Relaxed structures: Sc5MnCu4

Films of Sc5MnCu4 were cut with (110) or (101) faces. Each has the bulk's composition, and bare surfaces. Indices refer to the conventional cell of the ordered crystal (P4/mmm). On the cubic axes of the simpler crystal in which Mn and Cu aren't told apart, (110) is of the type {110} and (101) is of the type {510}. The in-plane lattice was held at the bulk's, and all atoms relaxed.

The (110) surface of Sc5MnCu4 (P4/mmm), 9.0 Å film, spin-polarized, relaxed in PBEsol:
40
Lattice="16.1985 0 0 0 4.4887 0 0 0 19.7516" pbc="T T F"
Sc 0 2.244 6.357
Sc 3.234 2.244 6.391
Sc 6.49 2.244 6.379
Sc 9.709 2.244 6.379
Sc 12.965 2.244 6.391
Cu 1.606 0 6.736
Cu 14.592 0 6.736
Cu 4.878 0 6.761
Cu 11.321 0 6.761
Mn 8.099 0 6.878
Mn 8.099 2.244 8.433
Cu 1.588 2.244 8.465
Cu 4.851 2.244 8.478
Cu 11.348 2.244 8.478
Cu 14.611 2.244 8.465
Sc 0 0 8.804
Sc 3.229 0 8.794
Sc 6.504 0 8.843
Sc 9.694 0 8.843
Sc 12.97 0 8.794
Sc 0 2.244 10.948
Sc 6.504 2.244 10.909
Sc 9.694 2.244 10.909
Sc 3.229 2.244 10.958
Sc 12.97 2.244 10.958
Cu 1.588 0 11.286
Cu 4.851 0 11.274
Mn 8.099 0 11.319
Cu 11.348 0 11.274
Cu 14.611 0 11.286
Mn 8.099 2.244 12.874
Cu 1.606 2.244 13.016
Cu 4.878 2.244 12.991
Cu 11.321 2.244 12.991
Cu 14.592 2.244 13.016
Sc 0 0 13.394
Sc 3.234 0 13.36
Sc 6.49 0 13.373
Sc 9.709 0 13.373
Sc 12.965 0 13.36

The (101) surface of Sc5MnCu4 (P4/mmm), 12.5 Å film, spin-polarized, relaxed in PBEsol:
40
Lattice="16.5066 0 0 0 3.174 0 0 0 24.8903" pbc="T T F"
Cu 1.54 1.587 6.584
Sc 9.096 0 6.762
Cu 4.109 1.587 6.99
Sc 12.568 0 7.277
Sc 15.917 0 7.599
Mn 7.759 1.587 8.231
Cu 10.673 1.587 8.317
Sc 2.515 0 8.414
Sc 5.722 0 8.717
Cu 14.129 1.587 8.821
Cu 0.435 1.587 9.558
Sc 9.021 0 9.874
Sc 12.119 0 10.304
Cu 3.937 1.587 10.268
Mn 6.942 1.587 10.653
Sc 15.183 0 10.841
Sc 1.893 0 11.361
Cu 10.304 1.587 11.767
Sc 5.22 0 12.06
Cu 13.338 1.587 12.269
Cu 0.08 1.587 12.621
Sc 8.198 0 12.83
Cu 3.115 1.587 13.123
Sc 11.525 0 13.529
Sc 14.742 0 14.049
Mn 6.476 1.587 14.238
Sc 1.3 0 14.587
Cu 9.481 1.587 14.622
Sc 4.397 0 15.017
Cu 12.983 1.587 15.333
Cu 15.796 1.587 16.069
Sc 7.696 0 16.173
Sc 10.903 0 16.477
Cu 2.746 1.587 16.573
Mn 5.659 1.587 16.659
Sc 14.008 0 17.292
Sc 0.851 0 17.613
Cu 9.309 1.587 17.901
Sc 4.323 0 18.129
Cu 11.879 1.587 18.307

The (101) surface of Sc5MnCu4 (P4/mmm), 12.5 Å film, spin-polarized, relaxed in r2SCAN (doubtful):
40
Lattice="17.0126 0 0 0 3.2254 0 0 0 24.8903" pbc="T T F"
Sc 9.978 0 6.483
Cu 1.608 1.613 6.633
Cu 4.122 1.613 7.059
Sc 13.226 0 7.154
Sc 16.512 0 7.681
Mn 7.906 1.613 7.767
Cu 11.319 1.613 8.168
Sc 2.529 0 8.524
Sc 5.617 0 8.839
Cu 14.622 1.613 8.792
Sc 9.403 0 9.561
Cu 0.516 1.613 9.711
Sc 12.558 0 10.218
Cu 3.947 1.613 10.447
Mn 7.223 1.613 10.512
Sc 15.673 0 10.848
Sc 1.94 0 11.552
Cu 10.525 1.613 11.602
Sc 5.324 0 12.17
Cu 13.827 1.613 12.236
Sc 8.506 0 12.721
Cu 0.002 1.613 12.654
Sc 11.89 0 13.338
Cu 3.305 1.613 13.289
Sc 15.169 0 14.042
Mn 6.607 1.613 14.379
Cu 9.883 1.613 14.443
Sc 1.272 0 14.672
Cu 13.314 1.613 15.179
Sc 4.427 0 15.329
Sc 8.212 0 16.051
Cu 16.221 1.613 16.098
Sc 11.301 0 16.367
Cu 2.511 1.613 16.722
Mn 5.924 1.613 17.123
Sc 14.33 0 17.209
Sc 0.603 0 17.736
Cu 9.708 1.613 17.831
Cu 12.222 1.613 18.257
Sc 3.852 0 18.407
